Monoclinic Co5Ni7 from first principles

This crystal was modelled from Fe5Ni7 (C2/m) by replacing Fe by Co.

How was it computed?
We optimised the atoms and lattice with plane-wave PBEsol in Quantum ESPRESSO, keeping the symmetry. We then ran r2SCAN (VASP) and TM (VASP) on the result. For comparison we relaxed it with the machine-learned potential PET-OMat-S.

Computing times, on virtual CPUs of a shared Intel Xeon server
Method | k-points | One run
PBEsol (Quantum ESPRESSO) | 10×10×5 | 37 min on 16 CPUs
r2SCAN (VASP) | 10×10×5 | not given
TM (VASP) | 10×10×5 | not given
PET-OMat-S | n/a | under 1 s on 1 CPU
PBEsol+DMFT (w2dynamics) | 10×10×6 | not given
One run is the wall time to compute the 12-atom cell from scratch, at fixed geometry with those k-points, plus any analysis of its bands, orbitals and charges, which differs between methods. DMFT's k-points and times are for primitive cells, which can have fewer atoms, and one run covers its bands and all the iterations of its loop.

TM is Tao and Mo's meta-GGA, which comes from an expansion of the density matrix. The density of states is a broadened average over interpolated bands, and can be 20% or more from the value at the Fermi level itself. The spins were started parallel, and another order may lie lower.

Where are the atoms?
Monoclinic, C2/m (No. 12), with a = 10.410 Å, b = 3.469 Å, c = 6.907 Å, β = 90.1°
Co 2a (0, 0, 0), 4i (0.1674, 0, 0.251), 4i (0.3322, 0, 0.500)
Ni 2c (0, 0, 1/2), 4i (0.1674, 0, 0.751), 4i (0.6658, 0, 0.000), 4i (0.5010, 0, 0.251)

What is known of its stability?
At 0 K, PET-OMat-S finds no imaginary vibration at the zone centre.

What does the calculation predict?
Formation energy (eV/atom): PBEsol gives −0.007, PET-OMat-S gives −0.005
Spin moment per atom (μB): PBEsol gives 1.06, r2SCAN gives 1.16, TM gives 1.09
Volume per atom (Å³): PBEsol gives 10.39, PET-OMat-S gives 10.77
Bulk modulus (GPa): PET-OMat-S gives 184
Density of states within 0.4 eV of E_F (states/eV per atom): PBEsol gives 1.14, r2SCAN gives 0.95, TM gives 1.04

It has no band gap in PBEsol, and the states at the Fermi level are mainly Ni d and Co d. Dynamical mean-field theory (PBEsol+DMFT in w2dynamics; U = 7.3 eV and J = 0.88 eV on Co d; U = 8.5 eV and J = 0.93 eV on Ni d) describes the paramagnet at 600 K. Such results depend on U and J. The paramagnet is a metal whose quasiparticles are damped, so its mass enhancement is rough. It has a mass enhancement of 2.4 and unscreened d moments of up to 1.1 μB.